Relaxed structures: WMo3S3Te5

Shear strain was applied to WMo3S3Te5 between [010] and [001]. The strain is the decrease of the right angle between them, in hundredths of a radian. Indices refer to the conventional cell of the ordered crystal (Cm). Only the atoms relaxed in the strained cells.

WMo3S3Te5 (Cm), +1.2% shear strain between [010] and [001], relaxed in r2SCAN+rVV10:
12
Lattice="3.4037 0.0204 0 -0.0352 -5.8624 0.0132 -1.6877 2.3512 -13.7602" pbc="T T T"
Te 1.71 0.722 -12.188
S -0.013 -2.194 -11.863
Mo -0.025 -4.056 -10.355
Mo 1.69 -1.315 -10.354
S -0.013 -2.191 -8.832
Te 1.711 0.732 -8.556
Te 1.693 -1.311 -5.246
Te -0.029 -4.22 -5.122
W 1.672 -5.259 -3.304
Mo -0.01 -2.213 -3.321
S 1.693 -1.284 -1.865
Te -0.029 -4.218 -1.463

WMo3S3Te5 (Cm), +1.2% shear strain between [010] and [001], relaxed in rVV10:
12
Lattice="3.4558 0.0207 0.0001 -0.0357 -5.9502 -0.0007 -1.7135 2.3538 -13.7494" pbc="T T T"
Te 1.737 0.726 -12.221
S -0.013 -2.232 -11.889
Mo -0.024 -4.124 -10.368
Mo 1.716 -1.349 -10.357
S -0.013 -2.239 -8.817
Te 1.738 0.729 -8.53
Te 1.717 -1.35 -5.276
Te -0.03 -4.3 -5.151
W 1.697 -5.363 -3.305
Mo -0.011 -2.265 -3.316
S 1.718 -1.329 -1.841
Te -0.03 -4.307 -1.43

WMo3S3Te5 (Cm), +2.4% shear strain between [010] and [001], relaxed in r2SCAN+rVV10:
12
Lattice="3.4037 0.0409 0 -0.0703 -5.8624 0.0132 -1.6737 2.341 -13.7602" pbc="T T T"
Te 1.722 0.734 -12.189
S -0.025 -2.192 -11.863
Mo -0.046 -4.054 -10.355
Mo 1.68 -1.303 -10.354
S -0.025 -2.189 -8.832
Te 1.722 0.744 -8.556
Te 1.68 -1.303 -5.246
Te -0.059 -4.222 -5.122
W 1.64 -5.251 -3.304
Mo -0.022 -2.216 -3.321
S 1.682 -1.276 -1.866
Te -0.061 -4.22 -1.463

WMo3S3Te5 (Cm), +2.4% shear strain between [010] and [001], relaxed in rVV10:
12
Lattice="3.4558 0.0415 0.0001 -0.0714 -5.9502 -0.0007 -1.6993 2.3434 -13.7494" pbc="T T T"
Te 1.746 0.732 -12.22
S -0.027 -2.236 -11.887
Mo -0.049 -4.128 -10.367
Mo 1.704 -1.343 -10.356
S -0.027 -2.242 -8.815
Te 1.747 0.736 -8.529
Te 1.708 -1.335 -5.277
Te -0.059 -4.296 -5.152
W 1.666 -5.349 -3.306
Mo -0.02 -2.262 -3.317
S 1.71 -1.315 -1.842
Te -0.061 -4.303 -1.431

WMo3S3Te5 (Cm), +3.6% shear strain between [010] and [001], relaxed in r2SCAN+rVV10:
12
Lattice="3.4037 0.0613 -0.0001 -0.1055 -5.8624 0.0132 -1.6597 2.3308 -13.7602" pbc="T T T"
Te 1.73 0.748 -12.189
S -0.038 -2.189 -11.862
Mo -0.071 -4.051 -10.354
Mo 1.668 -1.288 -10.354
S -0.038 -2.186 -8.832
Te 1.731 0.758 -8.555
Te 1.672 -1.296 -5.246
Te -0.089 -4.226 -5.122
W 1.61 -5.244 -3.304
Mo -0.032 -2.22 -3.322
S 1.674 -1.269 -1.867
Te -0.09 -4.223 -1.463

WMo3S3Te5 (Cm), +3.6% shear strain between [010] and [001], relaxed in rVV10:
12
Lattice="3.4558 0.0622 0.0001 -0.1071 -5.9502 -0.0007 -1.6851 2.3331 -13.7494" pbc="T T T"
Te 1.757 0.746 -12.221
S -0.038 -2.234 -11.888
Mo -0.072 -4.126 -10.369
Mo 1.693 -1.329 -10.358
S -0.039 -2.24 -8.817
Te 1.759 0.749 -8.529
Te 1.696 -1.328 -5.275
Te -0.09 -4.299 -5.151
W 1.634 -5.34 -3.305
Mo -0.032 -2.265 -3.316
S 1.699 -1.307 -1.842
Te -0.092 -4.306 -1.429
